Mo2CrN3 (R32)

Mo2CrN3 was built from Mo2CrN3 (R-3; itself made from MoN by substitution) by rearranging the Cr and Mo atoms into a pattern of space group R32.

The geometry is from PBEsol (VASP, 520 eV cutoff) under symmetry constraints. Values from the machine-learned potential MACE-MPA-0 follow a separate relaxation.

Computing times, on virtual CPUs of a shared server
Method | k-points | One run
PBEsol (VASP) | 9×9×9 | 2.4 min on 6 CPUs
r2SCAN (VASP) | 9×9×9 | 2.6 min on 8 CPUs
MACE-MPA-0 | n/a | 1.6 s on 1 CPU
One run is the wall time to compute the 12-atom cell from scratch, at fixed geometry with those k-points, plus any analysis of its bands, orbitals and charges, which differs between methods.

A machine-learned potential finds that this structure, once disturbed, distorts and gains at least 10 meV per atom. The properties listed below are for a state with no moment on Cr. The density of states is a broadened average over interpolated bands, and can be 20% or more from the value at the Fermi level itself.

The crystal is trigonal (R32). Its primitive cell in POSCAR format:
Mo2CrN3
1.0
-4.8294 0 0
2.4147 -4.1824 0
2.4147 1.3941 5.4746
N Cr Mo
6 2 4
Direct
0.2005 0.9376 0.7626
0.5177 0.4158 0.2626
0.8349 0.2548 0.7626
0.1788 0.7548 0.2626
0.5177 0.5719 0.7626
0.8566 0.0937 0.2626
0.6792 0.3355 0.0048
0.3562 0.174 0.5203
0.3498 0.6708 0.0107
0.0212 0.0065 0.0178
0.6856 0.8387 0.5145
0.0142 0.503 0.5073

At 0 K, MACE-MPA-0 finds it unstable, with imaginary vibration in a supercell of 48 atoms (down to 45i cm⁻¹). In PBEsol another ordering, of space group R-3, lies 7 meV/atom lower.

Method | Formation energy (eV/atom) | Volume per atom (Å³) | Bulk modulus (GPa) | Density of states within 0.4 eV of E_F (states/eV per atom)
PBEsol | −0.630 | 9.21 | n/a | 0.63
MACE-MPA-0 | −0.368 | 9.42 | 354 | n/a

It has no band gap in PBEsol, and the states at the Fermi level are mainly Cr d and Mo d.